Crystal record: TlPbBr3 (Pnma)

TlPbBr3 was modelled from CsPbBr3 (Pnma) by replacing Cs by Tl.

Method
Structure relaxed by PBE in the program Quantum ESPRESSO. Also run on that structure: the hybrid PBE0@PBE (GPAW) and r2SCAN (VASP).

Computing times, on virtual CPUs of a shared server
Method | k-points | One run
PBE (Quantum ESPRESSO) | 2×5×1 | 4.7 min on 8 CPUs
r2SCAN (VASP) | 2×5×1 | not given
PBE0@PBE (GPAW) | 1×3×1 | not given
One run is the wall time to compute the 20-atom cell from scratch, at fixed geometry with those k-points, plus any analysis of its bands, orbitals and charges, which differs between methods.

The PBE0@PBE k-mesh misses a band edge, which was reached by a step of 0.30 eV along the PBE bands. Spin-orbit coupling is left out of the properties listed below, though the crystal holds Pb and Tl. The formation energy's elemental references include the Br2 molecule.

Properties
Property | Method and value
Band gap (eV) | PBE gives 2.72, PBE0@PBE gives 4.24, r2SCAN gives 3.13
Formation energy (eV/atom) | PBE gives −1.012
Volume per atom (Å³) | PBE gives 36.17
Harmonic-mean electron mass (m_e) | PBE gives 0.405

In PBE the gap is indirect; the valence edge is mainly Br p and Tl s; the conduction edge is mainly Pb p. Local-orbital AM05 in the program SIESTA has no result, as it relaxes the crystal to another structure. The machine-learned potential PET-OMAD-S has no result, as it relaxes the crystal to another structure.

Structure
The crystal is orthorhombic (Pnma). Its primitive cell in extended XYZ format, in Å:
20
Lattice="9.5047 0 0 0 4.4997 0 0 0 16.9163" pbc="T T T"
Br 4.728 1.125 10.211
Br 1.6 3.375 11.933
Br 6.199 1.125 0.745
Br 1.447 1.125 7.713
Br 8.058 3.375 9.203
Br 0.024 3.375 1.753
Br 3.153 1.125 3.474
Br 6.352 3.375 13.442
Br 9.481 1.125 15.163
Br 4.776 3.375 6.705
Br 3.306 3.375 16.171
Br 7.905 1.125 4.984
Tl 8.435 1.125 11.872
Tl 3.682 1.125 13.502
Tl 5.822 3.375 3.414
Tl 1.07 3.375 5.044
Pb 7.591 3.375 16.165
Pb 1.914 1.125 0.752
Pb 6.666 1.125 7.706
Pb 2.839 3.375 9.21